Al2Ga4PAs5 (Pmm2)

This crystal was built from In2Ga4PAs5 (Pmm2; itself made from GaAs by substitution) by replacing In by Al.

HSE06: hybrid DFT (our DFT code), gave the structure
r2SCAN: meta-GGA DFT (our DFT code), relaxed for itself
PET-MAD-S 1.6: machine-learned potential, relaxed for itself

Computing times, on virtual CPUs of a shared AMD EPYC server
Method | k-points | One run
HSE06 (our DFT code) | 6×2×5 | 1.8 min on 4 CPUs
r2SCAN (our DFT code) | 6×2×5 | 96 s on 1 CPU
r2SCAN+rVV10 (VASP) | 6×2×5 | not given
TASK (VASP) | 6×2×5 | not given
DD-RSH-CAM (our DFT code) | 4×1×3 | 2.3 min on 1 CPU
PET-MAD-S 1.6 | n/a | under 1 s on 1 CPU
One run is the wall time to compute the 12-atom cell from scratch, at fixed geometry with those k-points, plus any analysis of its bands, orbitals and charges, which differs between methods. One run of DD-RSH-CAM (our DFT code) leaves out the run for its permittivity.

The formation energy's elemental references include orthorhombic P. The hardness isn't simulated, but is estimated as 0.151 times the shear modulus, by Teter's empirical rule. In tests on known covalent crystals, that was typically within 20% of the measured hardness, and at times 50% off. It leaves out the hardening of real samples by alloying, dopants and other defects.

Property | HSE06 | r2SCAN | PET-MAD-S 1.6
Band gap (eV) | 1.95 | 1.64 | n/a
Formation energy (eV/atom) | −0.525 | −0.524 | −0.513
Volume per atom (Å³) | 22.51 | 22.37 | 22.42
Bulk modulus (GPa) | n/a | n/a | 68
Vickers hardness estimate (GPa) | n/a | n/a | 6.3
Harmonic-mean hole mass (m_e) | n/a | 0.19 | n/a

In HSE06 the gap is direct. Local-orbital PBEsol in the program GPAW disagrees on the band gap, giving 1.04 eV. PBEsol in our DFT code disagrees on the band gap, giving 1.06 eV.

At 0 K, HSE06 finds no imaginary vibration at the zone centre.

The crystal is orthorhombic (Pmm2). Its primitive cell in extended XYZ format, in Å:
12
Lattice="3.9958 0 0 0 11.9903 0 0 0 5.637" pbc="T T T"
P 0 5.995 1.411
Ga 0 4.061 0.018
Ga 0 7.93 0.018
Ga 1.998 9.976 2.834
Ga 1.998 2.014 2.834
As 0 9.965 1.408
As 1.998 0 4.237
As 0 2.025 1.408
As 1.998 4.037 4.223
As 1.998 7.953 4.223
Al 0 0 0.012
Al 1.998 5.995 2.739